Relaxed structures: ZrSnS2Se2

Superlattices of ZrSnS2Se2 and ZrSnS2Te2 were built with (0001) interfaces. Each has n planes of Se and then n of Te, and n was varied. Each stands free: its atoms and lattice relaxed, so the two kinds of layer share one in-plane lattice. The two pure crystals are given unstrained, in the same structure.

ZrSnS2TeSe (P3m1), 2 + 2 superlattice, relaxed in PBE+D3(BJ) (VASP):
{"group": "P3m1", "cell": {"a": 3.757, "c": 24.269}, "sites": [["S", "1b", "1/3", "2/3", 0.0522], ["S", "1b", "1/3", "2/3", 0.3167], ["S", "1b", "1/3", "2/3", 0.569], ["S", "1b", "1/3", "2/3", 0.8143], ["Se", "1a", 0, 0, 0.6879], ["Se", "1a", 0, 0, 0.9285], ["Sn", "1c", "2/3", "1/3", 0.2564], ["Sn", "1c", "2/3", "1/3", 0.7543], ["Te", "1a", 0, 0, 0.1768], ["Te", "1a", 0, 0, 0.4345], ["Zr", "1c", "2/3", "1/3", 0.5145], ["Zr", "1c", "2/3", "1/3", 0.9949]]}

ZrSnS2Te2 (P3m1), relaxed in PBE+D3(BJ) (VASP):
{"group": "P3m1", "cell": {"a": 3.808, "c": 12.418}, "sites": [["S", "1c", "2/3", "1/3", 0.1179], ["S", "1c", "2/3", "1/3", 0.6326], ["Sn", "1b", "1/3", "2/3", 0.5159], ["Te", "1a", 0, 0, 0.3625], ["Te", "1a", 0, 0, 0.8585], ["Zr", "1b", "1/3", "2/3", 0.0127]]}
